Trigonal CaInGe from first principles

This crystal was modelled from BaInGe (P3m1) by replacing Ba by Ca.

How was it computed?
Structure relaxed by r2SCAN in our DFT code. Relaxed separately: PBEsol (our DFT code).

Computing times, on virtual CPUs of a shared Intel Xeon server
Method | k-points | One run
r2SCAN (our DFT code) | 10×10×8 | 45 s on 1 CPU
PBEsol (our DFT code) | 10×10×8 | 44 s on 1 CPU
revTPSS (VASP) | 10×10×8 | not given
HSE06 (our DFT code) | 10×10×8 | 63 s on 6 CPUs
RPA@r2SCAN (VASP) | n/a | not given
One run is the wall time to compute the 3-atom cell from scratch, at fixed geometry with those k-points, plus any analysis of its bands, orbitals and charges, which differs between methods. The RPA's time for a cell covers about twenty starts of its program, on the primitive cell and several k-meshes, which count as one run.

The plasma energy is the unscreened one, from the bands' slopes on the Fermi surface, which was sampled on a fine grid of its own, and not on the k-mesh. It is not the plasmon's energy, which is shifted by transitions between bands. Among metals that have been measured, Drude fits to optical data mostly come within 10% of such values for simple and noble metals. They are up to about 40% lower for transition metals and their compounds, and lower still for strongly correlated ones. The mean over directions is a root mean square. The resistivity is only the part that phonons cause in a perfect, ordered crystal, by the Boltzmann equation with harmonic phonons and no thermal expansion. In tests, half of 74 compounds measured 1.1 to 2 times r2SCAN's value, or 1.2 to 2.1 times PBEsol's, in part from their defects. A quarter measured more, carbides often several times as much, and a few about a third less than was computed. The mean over directions is the inverse of the mean conductivity, and is near a polycrystal's value.

Where are the atoms?
{"space_group": "P3m1 (No. 156)", "abc_angstrom": [4.414, 4.414, 4.614], "angles": [90, 90, 120], "sites": [["Ge", "1c", 0.6667, 0.3333, 0.6057], ["In", "1b", 0.3333, 0.6667, 0.4284], ["Ca", "1a", 0, 0, 0.9861]]}

What is known of its stability?
At 0 K, r2SCAN finds no imaginary vibration in a supercell of 54 atoms. The RPA's numerical error is about 5 meV per atom in a crystal with a clear gap and 15 in one without, or at times three times that, so it doesn't resolve smaller differences. In RPA@r2SCAN (VASP), at the r2SCAN geometry, this crystal's formation energy from the elements is −0.361 eV/atom.

What does the calculation predict?
Formation energy (eV/atom): r2SCAN gives −0.482, PBEsol gives −0.421
Volume per atom (Å³): r2SCAN gives 25.95, PBEsol gives 25.02
Resistivity from phonons at 300 K (mean over directions), in μΩ cm: r2SCAN gives 69.4, PBEsol gives 57.0
Drude plasma energy (mean over directions), in eV: r2SCAN gives 3.96, PBEsol gives 4.02

It has no band gap in r2SCAN, and the states at the Fermi level are mainly In p and Ge p. It has none in HSE06 either.